Relaxed structures: CdZn5S3Te3

One point defect at a time was put into CdZn5S3Te3: Te-on-S antisite (site 3 of 3); Zn vacancy (site 5 of 5); Te vacancy (next to 4 Zn). The perfect cell has 36 atoms. Its lattice was held, and the atoms relaxed.

A neutral Te-on-S antisite (site 3 of 3) in CdZn5S3Te3 (P3m1), 36-atom cell, relaxed in LDA (VASP):
{"group": "P31m", "cell": {"a": 6.987, "c": 20.087}, "sites": [["Cd", "3c", 0, 0.6685, 0.3386], ["S", "1a", 0, 0, 0.6373], ["S", "2b", "1/3", "2/3", 0.1071], ["S", "2b", "1/3", "2/3", 0.637], ["S", "3c", 0, 0.3368, 0.9585], ["Te", "1a", 0, 0, 0.1111], ["Te", "3c", 0, 0.3371, 0.2713], ["Te", "3c", 0, 0.6675, 0.4733], ["Te", "3c", 0, 0.6683, 0.7956], ["Zn", "1a", 0, 0, 0.5241], ["Zn", "1a", 0, 0, 0.9841], ["Zn", "2b", "1/3", "2/3", 0.5235], ["Zn", "2b", "1/3", "2/3", 0.9908], ["Zn", "3c", 0, 0.3359, 0.8451], ["Zn", "3c", 0, 0.3637, 0.1428], ["Zn", "3c", 0, 0.6667, 0.6671]]}

A neutral Zn vacancy (site 5 of 5) in CdZn5S3Te3 (P3m1), 36-atom cell, spin-polarized, relaxed in LDA (VASP):
{"group": "P31m", "cell": {"a": 6.987, "c": 20.087}, "sites": [["Cd", "3c", 0, 0.6692, 0.3401], ["S", "1a", 0, 0, 0.1215], ["S", "1a", 0, 0, 0.6423], ["S", "2b", "1/3", "2/3", 0.1074], ["S", "2b", "1/3", "2/3", 0.6423], ["S", "3c", 0, 0.3538, 0.9672], ["Te", "3c", 0, 0.3363, 0.2666], ["Te", "3c", 0, 0.6646, 0.803], ["Te", "3c", 0, 0.6669, 0.4764], ["Zn", "1a", 0, 0, 0.5285], ["Zn", "2b", "1/3", "2/3", 0.5284], ["Zn", "2b", "1/3", "2/3", 0.9891], ["Zn", "3c", 0, 0.3173, 0.0931], ["Zn", "3c", 0, 0.3287, 0.8561], ["Zn", "3c", 0, 0.6671, 0.6742]]}

A neutral Te vacancy (next to 4 Zn) in CdZn5S3Te3 (P3m1), 36-atom cell, relaxed in LDA (VASP):
{"group": "P31m", "cell": {"a": 6.987, "c": 20.087}, "sites": [["Cd", "1a", 0, 0, 0.3364], ["Cd", "2b", "1/3", "2/3", 0.3367], ["S", "3c", 0, 0.3322, 0.6409], ["S", "3c", 0, 0.3349, 0.1063], ["S", "3c", 0, 0.673, 0.9576], ["Te", "1a", 0, 0, 0.4736], ["Te", "2b", "1/3", "2/3", 0.4735], ["Te", "2b", "1/3", "2/3", 0.8063], ["Te", "3c", 0, 0.6665, 0.2679], ["Zn", "1a", 0, 0, 0.649], ["Zn", "2b", "1/3", "2/3", 0.6787], ["Zn", "3c", 0, 0.3325, 0.99], ["Zn", "3c", 0, 0.3346, 0.5258], ["Zn", "3c", 0, 0.6674, 0.1366], ["Zn", "3c", 0, 0.7609, 0.8428]]}
